Tetragonal Au4AlGa from first principles

This crystal was derived from Au2Al (I4/mmm) by making a 1 + 1 superlattice of Al and Ga (001) planes.

Method
PBEsol: plane-wave DFT (our DFT code), gave the structure
HSE06: hybrid DFT (our DFT code), relaxed for itself
PET-OMAD-S: machine-learned potential, relaxed for itself
r2SCAN: meta-GGA DFT (our DFT code), relaxed for itself

Computing times, on virtual CPUs of a shared AMD EPYC server
Method | k-points | One run
PBEsol (our DFT code) | 12×12×5 | 27 s on 1 CPU
r2SCAN (our DFT code) | 12×12×5 | 27 s on 1 CPU
TM (VASP) | 12×12×5 | not given
HSE06 (our DFT code) | 11×11×5 | 34 s on 8 CPUs
PET-OMAD-S | n/a | under 1 s on 1 CPU
One run is the wall time to compute the 6-atom cell from scratch, at fixed geometry with those k-points, plus any analysis of its bands, orbitals and charges, which differs between methods.

A machine-learned potential finds that this structure, once disturbed, distorts and gains at least 22 meV per atom. PBEsol: This metal's shear constants change too much with the k-mesh or smearing to give. HSE06 tends to make a metal's bands too wide and its moments too large, so a GGA is often nearer to measurement. The density of states is a broadened average over interpolated bands, and can be 20% or more from the value at the Fermi level itself.

Structure
data_Au4AlGa
_symmetry_space_group_name_H-M 'P4/mmm'
_symmetry_Int_Tables_number 123
_cell_length_a 3.366
_cell_length_b 3.366
_cell_length_c 8.697
_cell_angle_alpha 90
_cell_angle_beta 90
_cell_angle_gamma 90
loop_
_atom_site_label
_atom_site_fract_x
_atom_site_fract_y
_atom_site_fract_z
Ga1 0 0 0
Al1 0.5 0.5 0.5
Au1 0 0 0.3436
Au2 0.5 0.5 0.1617

Properties
Property | PBEsol | HSE06 | PET-OMAD-S | r2SCAN
Formation energy (eV/atom) | −0.240 | −0.219 | −0.233 | −0.187
Volume per atom (Å³) | 16.43 | 16.76 | 16.36 | 16.76
Bulk modulus (GPa) | 140 | n/a | n/a | n/a
Density of states within 0.4 eV of E_F (states/eV per atom) | 0.28 | 0.22 | n/a | 0.27

It has no band gap in PBEsol. It has none in HSE06 either.

Stability
At 0 K, PBEsol finds no imaginary vibration at the zone centre, though r2SCAN finds it unstable against strain.